Relaxed structures: MoFe4

Films of MoFe4 with (110) faces were cut to different thicknesses. Each has the bulk's composition, and bare surfaces. Indices refer to the conventional cell of the ordered crystal (I4/m). On the cubic axes of the simpler crystal in which Fe and Mo aren't told apart, (110) is of the type {310}. The in-plane lattice was held at the bulk's, and all atoms relaxed.

The (110) surface of MoFe4 (I4/m), 4.5 Å film, spin-polarized, relaxed in PBEsol:
5
Lattice="2.9012 0 0 -1.4506 4.51 0 0 0 16.6997" pbc="T T F"
Fe 0 0.942 6.582
Fe 1.451 2.638 7.423
Mo 1.451 0 8.35
Fe 0 1.872 9.277
Fe 1.451 3.568 10.118

The (110) surface of MoFe4 (I4/m), 9.0 Å film, spin-polarized, relaxed in PBEsol:
10
Lattice="2.9012 0 0 -1.4506 4.51 0 0 0 21.2095" pbc="T T F"
Fe 0 0.93 6.597
Fe 1.451 2.649 7.427
Mo 0 4.491 8.342
Fe 0 1.855 9.271
Fe 1.451 3.593 10.214
Fe 1.451 0.917 10.996
Fe 0 2.654 11.938
Mo 0 0.019 12.867
Fe 1.451 1.861 13.783
Fe 0 3.58 14.613

The (110) surface of MoFe4 (I4/m), 13.5 Å film, spin-polarized, relaxed in PBEsol:
15
Lattice="2.9012 0 0 -1.4506 4.51 0 0 0 25.7193" pbc="T T F"
Fe 0 0.928 6.599
Fe 1.451 2.645 7.432
Mo 0 4.49 8.344
Fe 0 1.851 9.271
Fe 1.451 3.59 10.209
Fe 1.451 0.918 11.006
Fe 0 2.655 11.938
Mo 0 0 12.86
Fe 1.451 1.855 13.781
Fe 0 3.592 14.714
Fe 0 0.92 15.51
Fe 1.451 2.659 16.448
Mo 1.451 0.02 17.375
Fe 0 1.865 18.287
Fe 1.451 3.582 19.121

The (110) surface of MoFe4 (I4/m), 18.0 Å film, spin-polarized, relaxed in PBEsol:
20
Lattice="2.9012 0 0 -1.4506 4.51 0 0 0 30.2291" pbc="T T F"
Fe 0 0.924 6.597
Fe 1.451 2.643 7.429
Mo 0 4.489 8.344
Fe 0 1.849 9.271
Fe 1.451 3.587 10.209
Fe 1.451 0.916 11.005
Fe 0 2.653 11.938
Mo 1.451 4.509 12.862
Fe 1.451 1.85 13.779
Fe 0 3.588 14.709
Fe 0 0.922 15.52
Fe 1.451 2.66 16.45
Mo 1.451 0.001 17.367
Fe 0 1.857 18.291
Fe 1.451 3.594 19.224
Fe 1.451 0.923 20.02
Fe 0 2.661 20.958
Mo 0 0.021 21.885
Fe 1.451 1.867 22.801
Fe 0 3.586 23.632
